Computed properties of Ir4S3OCl4 (P3m1)

Ir4S3OCl4 was modelled from IrSCl (Cm) by replacing 25% of the S by O in an ordered pattern.

HSE06+D3: hybrid DFT (VASP), gave the structure
r2SCAN+D3(BJ): meta-GGA DFT (our DFT code), relaxed for itself
DD-PBE0: dielectric-dependent hybrid DFT (VASP), at the HSE06+D3 geometry

Computing times, on virtual CPUs of a shared AMD EPYC server
Method | k-points | One run
HSE06+D3 (VASP) | 3×2×2 | not given
r2SCAN+D3(BJ) (our DFT code) | 5×4×4 | 44 s on 1 CPU
DD-PBE0 (VASP) | 3×2×2 | not given
One run is the wall time to compute the 12-atom cell from scratch, at fixed geometry with those k-points, plus any analysis of its bands, orbitals and charges, which differs between methods. One run of DD-PBE0 (VASP) leaves out the run for its permittivity. Semilocal runs correct the energies, forces and stresses of HSE06+D3 (VASP) for a coarse k-mesh, and a single run's time leaves them out.

The DD-PBE0 k-mesh misses a band edge, which was reached by a step of 0.15 eV along the r2SCAN+D3(BJ) bands. Spin-orbit coupling is left out of the properties listed below, though the crystal holds Ir. The formation energy's elemental references include the S8 molecule. HSE06+D3 (VASP): In tests on layered crystals, this functional mostly had a layer's own lattice within 1%, but put the layers 2 to 3% too far apart. DD-PBE0 is a dielectric-dependent global hybrid on PBE, whose share of exact exchange is 1/ε∞. By the cell's electronic permittivity in r2SCAN, 1/ε∞ is 13.0%. The HSE06+D3 k-mesh is coarse, which can put its gap about 0.1 eV off.

data_Ir4S3OCl4
_symmetry_space_group_name_H-M 'P3m1'
_symmetry_Int_Tables_number 156
_cell_length_a 6.805
_cell_length_b 6.805
_cell_length_c 5.63
_cell_angle_alpha 90
_cell_angle_beta 90
_cell_angle_gamma 120
loop_
_atom_site_label
_atom_site_fract_x
_atom_site_fract_y
_atom_site_fract_z
O1 0.6667 0.3333 0.1478
S1 0.1676 0.3353 0.2083
Cl1 0.5014 0.0028 0.7283
Cl2 0 0 0.7833
Ir1 0.3429 0.1714 0.9994
Ir2 0.3333 0.6667 0.9992

Property | Method and value
Band gap (eV) | HSE06+D3 gives 2.57, r2SCAN+D3(BJ) gives 1.51, DD-PBE0 gives 2.24
Formation energy (eV/atom) | r2SCAN+D3(BJ) gives −0.539
Volume per atom (Å³) | HSE06+D3 gives 18.81, r2SCAN+D3(BJ) gives 18.59
Harmonic-mean hole mass (m_e) | r2SCAN+D3(BJ) gives 1.58

In HSE06+D3 the gap is indirect.

At 0 K, HSE06+D3 finds no imaginary vibration at the zone centre.